Relaxed structures from a DFT study of Bi on Ge's site in GeTe (R3m)

They can include metastable forms and reference structures, such as a clean host or a free molecule. Learned potentials proposed many of the starting structures, and made any amorphous part.

A periodic cell (BiGe24Te25, charge -1), relaxed in DD-RSH-CAM:
50
Lattice="0 0 -10.8076 10.4285 6.0209 -3.6025 0 -12.0418 -3.6025" pbc="T T T"
Te 10.422 -3.531 -16.449
Ge 8.325 -4.855 -14.472
Ge 10.425 -1.188 -14.452
Te 2.109 -6.022 -12.959
Te 4.18 -2.378 -12.965
Te 6.242 -6.046 -12.909
Te 8.373 -2.39 -12.944
Te 6.274 1.222 -12.946
Te 4.117 -9.662 -12.826
Te 8.185 4.725 -12.704
Ge 6.238 3.601 -10.964
Ge 4.198 -7.249 -10.93
Ge 2.079 -3.629 -10.874
Ge 6.178 -3.595 -10.944
Ge 4.15 0.018 -10.866
Ge 8.32 0 -10.894
Ge 10.386 3.614 -10.872
Te 4.204 -4.813 -9.353
Te 8.341 -4.763 -9.441
Te 6.272 -1.185 -9.356
Te 2.112 -8.426 -9.313
Te 6.258 -8.426 -9.326
Te 0.015 -4.768 -9.324
Te 8.315 2.41 -9.306
Te 10.42 6.014 -9.295
Te 2.151 -1.249 -9.245
Ge 0.052 -9.645 -7.393
Ge 2.152 1.243 -7.353
Ge 8.369 4.831 -7.386
Ge 6.292 -6.059 -7.272
Ge 2.078 -6.038 -7.278
Ge 8.329 -2.411 -7.273
Ge 10.406 1.126 -7.342
Ge 6.251 1.239 -7.328
Ge 4.185 -2.422 -7.249
Te 0.029 -7.231 -5.762
Te 8.365 0.022 -5.751
Te 4.194 -7.22 -5.742
Te 2.115 -3.593 -5.74
Te 6.309 -3.622 -5.72
Te 4.187 0.021 -5.713
Ge 2.105 -1.155 -3.792
Ge 4.202 2.425 -3.797
Bi 10.354 5.978 -3.819
Ge 2.088 -8.461 -3.663
Ge 4.158 -4.835 -3.689
Ge 6.237 -1.202 -3.677
Ge 8.328 2.457 -3.673
Te 0.049 -2.434 -2.238
Te 2.129 1.226 -2.179
